Relaxed structures: BaSr2O3

The Sr and Ba atoms of BaSr2O3 were arranged in different patterns on the sites that they share. All patterns used one cell of 12 atoms with 6 of these sites, and the atoms and the lattice relaxed.

BaSr2O3 (Immm), Immm order, relaxed in HSE06:
{"group": "Immm", "cell": {"a": 3.721, "b": 5.293, "c": 11.246}, "sites": [["Ba", "2a", 0, 0, 0], ["O", "2d", 0, 0.5, 0], ["O", "4j", 0, 0.5, 0.3222], ["Sr", "4i", 0, 0, 0.3314]]}

BaSr2O3 (Immm), Immm order, relaxed in PBEsol:
{"group": "Immm", "cell": {"a": 3.696, "b": 5.259, "c": 11.173}, "sites": [["Ba", "2a", 0, 0, 0], ["O", "2d", 0, 0.5, 0], ["O", "4j", 0, 0.5, 0.3221], ["Sr", "4i", 0, 0, 0.3317]]}

BaSr2O3 (Immm), Immm order, relaxed in r2SCAN:
{"group": "Immm", "cell": {"a": 3.726, "b": 5.301, "c": 11.266}, "sites": [["Ba", "2a", 0, 0, 0], ["O", "2d", 0, 0.5, 0], ["O", "4j", 0, 0.5, 0.3217], ["Sr", "4i", 0, 0, 0.3316]]}

BaSr2O3 (Immm), Immm order, relaxed in r2SCAN+D4:
{"group": "Immm", "cell": {"a": 3.717, "b": 5.289, "c": 11.242}, "sites": [["Ba", "2a", 0, 0, 0], ["O", "2d", 0, 0.5, 0], ["O", "4j", 0, 0.5, 0.3217], ["Sr", "4i", 0, 0, 0.3317]]}

BaSr2O3 (C2/c), relaxed in PBEsol:
{"group": "C2/c", "cell": {"a": 6.445, "b": 11.141, "c": 6.41, "beta": 109.41}, "sites": [["Ba", "4e", 0, 0.4164, 0.25], ["O", "4d", 0.25, 0.25, 0.5], ["O", "8f", 0.2329, 0.0891, 0.0005], ["Sr", "4e", 0, 0.0833, 0.25], ["Sr", "4e", 0, 0.2477, 0.75]]}

BaSr2O3 (C2/c), relaxed in r2SCAN:
{"group": "C2/c", "cell": {"a": 6.499, "b": 11.234, "c": 6.462, "beta": 109.42}, "sites": [["Ba", "4e", 0, 0.4163, 0.25], ["O", "4d", 0.25, 0.25, 0.5], ["O", "8f", 0.2325, 0.0894, 0.001], ["Sr", "4e", 0, 0.0833, 0.25], ["Sr", "4e", 0, 0.2477, 0.75]]}

BaSr2O3 (C2/c), relaxed in r2SCAN+D4:
{"group": "C2/c", "cell": {"a": 6.484, "b": 11.207, "c": 6.447, "beta": 109.42}, "sites": [["Ba", "4e", 0, 0.4164, 0.25], ["O", "4d", 0.25, 0.25, 0.5], ["O", "8f", 0.2324, 0.0894, 0.0009], ["Sr", "4e", 0, 0.0833, 0.25], ["Sr", "4e", 0, 0.2478, 0.75]]}

BaSr2O3 (C2/m), relaxed in PBEsol:
{"group": "C2/m", "cell": {"a": 6.426, "b": 11.134, "c": 6.428, "beta": 109.46}, "sites": [["Ba", "4g", 0, 0.3328, 0], ["O", "4i", 0.2356, 0, 0.7421], ["O", "8j", 0.2478, 0.1609, 0.2605], ["Sr", "2a", 0, 0, 0], ["Sr", "2d", 0, 0.5, 0.5], ["Sr", "4h", 0, 0.1642, 0.5]]}

BaSr2O3 (C2/m), relaxed in r2SCAN:
{"group": "C2/m", "cell": {"a": 6.48, "b": 11.226, "c": 6.481, "beta": 109.46}, "sites": [["Ba", "4g", 0, 0.3328, 0], ["O", "4i", 0.2352, 0, 0.7421], ["O", "8j", 0.2478, 0.1607, 0.2611], ["Sr", "2a", 0, 0, 0], ["Sr", "2d", 0, 0.5, 0.5], ["Sr", "4h", 0, 0.1642, 0.5]]}

BaSr2O3 (C2/m), relaxed in r2SCAN+D4:
{"group": "C2/m", "cell": {"a": 6.465, "b": 11.2, "c": 6.467, "beta": 109.46}, "sites": [["Ba", "4g", 0, 0.3329, 0], ["O", "4i", 0.2352, 0, 0.742], ["O", "8j", 0.2478, 0.1607, 0.2612], ["Sr", "2a", 0, 0, 0], ["Sr", "2d", 0, 0.5, 0.5], ["Sr", "4h", 0, 0.1643, 0.5]]}
